Relaxed structures: HfZrS2Se2

The Zr and Hf atoms of HfZrS2Se2 were arranged in different patterns on the sites that they share. All patterns used one cell of 24 atoms with 8 of these sites, and the atoms and the lattice relaxed.

HfZrS2Se2 (Cm), relaxed in r2SCAN+rVV10:
{"group": "Cm", "cell": {"a": 13.679, "b": 3.711, "c": 6.429, "beta": 118.03}, "sites": [["Hf", "2a", 0.0056, 0.5, 0.5054], ["S", "2a", 0.1206, 0, 0.7834], ["S", "2a", 0.1216, 0.5, 0.2922], ["Se", "2a", 0.3726, 0.5, 0.2074], ["Se", "2a", 0.3727, 0, 0.7046], ["Zr", "2a", 0.0069, 0, 0.007]]}

HfZrS2Se2 (Pm), relaxed in r2SCAN+rVV10:
{"group": "Pm", "cell": {"a": 6.038, "b": 3.711, "c": 6.429, "beta": 90.0}, "sites": [["Hf", "1a", 0.0122, 0, 0.5034], ["S", "1a", 0.244, 0, 0.1741], ["S", "1b", 0.242, 0.5, 0.6665], ["Se", "1a", 0.7462, 0, 0.8353], ["Se", "1b", 0.7463, 0.5, 0.3384], ["Zr", "1b", 0.0145, 0.5, 0.0037]]}

HfZrS2Se2 (Pm), relaxed in rVV10:
{"group": "Pm", "cell": {"a": 6.02, "b": 3.747, "c": 6.49, "beta": 90.01}, "sites": [["Hf", "1a", 0.0135, 0, 0.5034], ["S", "1a", 0.2478, 0, 0.1736], ["S", "1b", 0.246, 0.5, 0.667], ["Se", "1a", 0.7412, 0, 0.8357], ["Se", "1b", 0.7412, 0.5, 0.3381], ["Zr", "1b", 0.0157, 0.5, 0.0037]]}

HfZrS2Se2 (P1), relaxed in r2SCAN+rVV10:
24
Lattice="0 -7.4228 0 2.9203 -3.7114 -5.7267 10.7579 -3.7114 5.4858" pbc="T T T"
Se 3.816 -9.27 -4.099
Se 3.817 -5.576 -4.098
S 6.037 -11.113 -1.771
S 6.038 -7.444 -1.771
Se 9.182 -9.279 -1.357
Se 9.186 -5.567 -1.365
Se 2.354 -7.423 -1.23
Se 2.35 -3.711 -1.222
Hf 6.783 -9.279 -0.176
Zr 6.769 -5.567 -0.182
S 11.416 -11.134 0.958
S 11.394 -7.423 0.974
S 4.582 -9.279 1.108
S 4.561 -5.567 1.125
Se 7.72 -7.431 1.511
Se 7.72 -3.703 1.511
Zr 12.153 -9.278 2.563
Zr 12.152 -5.568 2.563
Hf 5.321 -7.422 2.688
Hf 5.322 -3.712 2.689
S 9.939 -9.257 3.854
S 9.939 -5.588 3.854
Hf 10.705 -7.423 5.433
Zr 10.692 -3.711 5.428

HfZrS2Se2 (P1), relaxed in rVV10:
24
Lattice="0 -7.4937 0 2.9482 -3.7468 -5.7814 10.7262 -3.7469 5.4695" pbc="T T T"
Se 3.861 -9.36 -4.132
Se 3.862 -5.627 -4.132
S 6.023 -11.222 -1.823
S 6.023 -7.513 -1.823
Se 9.215 -9.367 -1.398
Se 9.217 -5.62 -1.405
Se 2.385 -7.494 -1.238
Se 2.382 -3.747 -1.231
Hf 6.775 -9.367 -0.215
Zr 6.762 -5.62 -0.22
S 11.385 -11.241 0.899
S 11.365 -7.494 0.913
S 4.553 -9.367 1.082
S 4.534 -5.62 1.096
Se 7.738 -7.5 1.496
Se 7.739 -3.74 1.496
Zr 12.129 -9.366 2.516
Zr 12.128 -5.621 2.515
Hf 5.299 -7.493 2.677
Hf 5.3 -3.748 2.677
S 9.896 -9.348 3.818
S 9.896 -5.639 3.818
Hf 10.665 -7.494 5.412
Zr 10.653 -3.747 5.408

HfZrS2Se2 (P3m1), relaxed in r2SCAN+rVV10:
{"group": "P3m1", "cell": {"a": 3.711, "c": 12.074}, "sites": [["Hf", "1a", 0, 0, 0.4937], ["S", "1b", "1/3", "2/3", 0.3797], ["S", "1b", "1/3", "2/3", 0.8771], ["Se", "1c", "2/3", "1/3", 0.1277], ["Se", "1c", "2/3", "1/3", 0.6261], ["Zr", "1a", 0, 0, 0.9929]]}

HfZrS2Se2 (started in P3m1), relaxed in rVV10:
{"group": "Cm", "cell": {"a": 6.49, "b": 3.747, "c": 12.05, "beta": 90.01}, "sites": [["Hf", "2a", 0.4964, 0.5, 0.5067], ["S", "2a", 0.3298, 0, 0.6221], ["S", "2a", 0.3298, 0, 0.1247], ["Se", "2a", 0.1631, 0.5, 0.8702], ["Se", "2a", 0.1631, 0.5, 0.3711], ["Zr", "2a", 0.4965, 0.5, 0.0079]]}
